Relaxed structures: In4Br7

In In4Br7, every In atom was replaced by Al or Ga. Each began in the structure of In4Br7, and the atoms and the lattice relaxed within its symmetry.

In4Br7 (R-3m), unstable to distortion according to a learned potential, relaxed in r2SCAN (VASP):
{"group": "R-3m", "cell": {"a": 7.656, "c": 47.066}, "sites": [["Br", "6c", 0, 0, 0.3457], ["Br", "18h", 0.003, 0.5015, 0.1334], ["Br", "18h", 0.0223, 0.5112, 0.607], ["In", "3a", 0, 0, 0], ["In", "3b", 0, 0, 0.5], ["In", "6c", 0, 0, 0.1517], ["In", "6c", 0, 0, 0.2922], ["In", "6c", 0, 0, 0.4163]]}

In4Br7 (R-3m), unstable to distortion according to a learned potential, relaxed in PBEsol (GPAW):
{"group": "R-3m", "cell": {"a": 7.505, "c": 46.007}, "sites": [["Br", "6c", 0, 0, 0.3471], ["Br", "18h", 0.0014, 0.5007, 0.8672], ["Br", "18h", 0.0279, 0.514, 0.6067], ["In", "3a", 0, 0, 0], ["In", "3b", 0, 0, 0.5], ["In", "6c", 0, 0, 0.151], ["In", "6c", 0, 0, 0.2925], ["In", "6c", 0, 0, 0.4161]]}

In4Br7 (R-3m), unstable to distortion according to a learned potential, relaxed in LDA (CP2K):
{"group": "R-3m", "cell": {"a": 7.383, "c": 44.911}, "sites": [["Br", "6c", 0, 0, 0.3473], ["Br", "18h", 0.0066, 0.5033, 0.8675], ["Br", "18h", 0.0315, 0.5158, 0.605], ["In", "3a", 0, 0, 0], ["In", "3b", 0, 0, 0.5], ["In", "6c", 0, 0, 0.1482], ["In", "6c", 0, 0, 0.2915], ["In", "6c", 0, 0, 0.4159]]}

Al4Br7 (R-3m), unstable to distortion according to a learned potential, relaxed in PBEsol (GPAW):
{"group": "R-3m", "cell": {"a": 7.194, "c": 44.303}, "sites": [["Al", "3a", 0, 0, 0], ["Al", "3b", 0, 0, 0.5], ["Al", "6c", 0, 0, 0.1558], ["Al", "6c", 0, 0, 0.2933], ["Al", "6c", 0, 0, 0.4165], ["Br", "6c", 0, 0, 0.3454], ["Br", "18h", 0.0084, 0.5042, 0.1334], ["Br", "18h", 0.0133, 0.5066, 0.608]]}

Al4Br7 (R-3m), unstable to distortion according to a learned potential, relaxed in LDA (CP2K):
{"group": "R-3m", "cell": {"a": 7.085, "c": 43.493}, "sites": [["Al", "3a", 0, 0, 0], ["Al", "3b", 0, 0, 0.5], ["Al", "6c", 0, 0, 0.1516], ["Al", "6c", 0, 0, 0.292], ["Al", "6c", 0, 0, 0.4162], ["Br", "6c", 0, 0, 0.3446], ["Br", "18h", 0.0046, 0.5023, 0.1334], ["Br", "18h", 0.015, 0.5075, 0.6064]]}

Ga4Br7 (R-3m), unstable to distortion according to a learned potential, relaxed in PBEsol (GPAW):
{"group": "R-3m", "cell": {"a": 7.25, "c": 44.009}, "sites": [["Br", "6c", 0, 0, 0.3476], ["Br", "18h", 0.006, 0.503, 0.1327], ["Br", "18h", 0.0173, 0.5087, 0.6088], ["Ga", "3a", 0, 0, 0], ["Ga", "3b", 0, 0, 0.5], ["Ga", "6c", 0, 0, 0.1558], ["Ga", "6c", 0, 0, 0.2943], ["Ga", "6c", 0, 0, 0.4167]]}

Ga4Br7 (R-3m), unstable to distortion according to a learned potential, relaxed in LDA (CP2K):
{"group": "R-3m", "cell": {"a": 7.114, "c": 43.111}, "sites": [["Br", "6c", 0, 0, 0.3471], ["Br", "18h", 0.0015, 0.5008, 0.1325], ["Br", "18h", 0.0188, 0.5094, 0.6074], ["Ga", "3a", 0, 0, 0], ["Ga", "3b", 0, 0, 0.5], ["Ga", "6c", 0, 0, 0.153], ["Ga", "6c", 0, 0, 0.2933], ["Ga", "6c", 0, 0, 0.4163]]}

Al4Br7 (R-3m), held on the lattice of In4Br7, relaxed in r2SCAN (VASP):
{"group": "R-3m", "cell": {"a": 7.657, "c": 47.061}, "sites": [["Al", "3a", 0, 0, 0], ["Al", "3b", 0, 0, 0.5], ["Al", "6c", 0, 0, 0.1617], ["Al", "6c", 0, 0, 0.295], ["Al", "6c", 0, 0, 0.4188], ["Br", "6c", 0, 0, 0.3438], ["Br", "18h", 0.0051, 0.5026, 0.3889], ["Br", "18h", 0.0252, 0.5126, 0.1349]]}

Al4Br7 (R-3m), held on the lattice of In4Br7, relaxed in PBEsol (GPAW):
{"group": "R-3m", "cell": {"a": 7.505, "c": 45.988}, "sites": [["Al", "3a", 0, 0, 0], ["Al", "3b", 0, 0, 0.5], ["Al", "6c", 0, 0, 0.1608], ["Al", "6c", 0, 0, 0.2963], ["Al", "6c", 0, 0, 0.4177], ["Br", "6c", 0, 0, 0.3465], ["Br", "18h", 0.0024, 0.5012, 0.6119], ["Br", "18h", 0.0207, 0.5103, 0.1341]]}

Al4Br7 (R-3m), held on the lattice of In4Br7, relaxed in LDA (CP2K):
{"group": "R-3m", "cell": {"a": 7.38, "c": 44.873}, "sites": [["Al", "3a", 0, 0, 0], ["Al", "3b", 0, 0, 0.5], ["Al", "6c", 0, 0, 0.1574], ["Al", "6c", 0, 0, 0.294], ["Al", "6c", 0, 0, 0.4165], ["Br", "6c", 0, 0, 0.3451], ["Br", "18h", 0.0056, 0.5028, 0.6094], ["Br", "18h", 0.0162, 0.5081, 0.1338]]}
